Relaxed structures: ScVO4

The crystal structure of ScVO4 was changed from I41/amd to P2/c or Cmcm. The composition was held, and the atoms and the lattice relaxed within each structure's symmetry.

ScVO4 (I41/amd), relaxed in MS0 (VASP):
{"group": "I4_1/amd", "origin": 2, "cell": {"a": 6.828, "c": 6.149}, "sites": [["O", "16h", 0, 0.0577, 0.6957], ["Sc", "4b", 0, 0.25, 0.375], ["V", "4a", 0, 0.25, 0.875]]}

ScVO4 (P2/c), relaxed in r2SCAN (VASP):
{"group": "P2/c", "cell": {"a": 4.765, "b": 5.244, "c": 4.96, "beta": 97.13}, "sites": [["O", "4g", 0.2502, 0.0962, 0.1008], ["O", "4g", 0.2664, 0.4225, 0.4996], ["Sc", "2e", 0, 0.2448, 0.75], ["V", "2f", 0.5, 0.305, 0.25]]}

ScVO4 (Cmcm), relaxed in MS0 (VASP):
{"group": "Cmcm", "cell": {"a": 5.708, "b": 8.477, "c": 6.573}, "sites": [["O", "8f", 0, 0.2449, 0.5431], ["O", "8g", 0.2396, 0.0246, 0.25], ["Sc", "4a", 0, 0, 0], ["V", "4c", 0, 0.3608, 0.75]]}
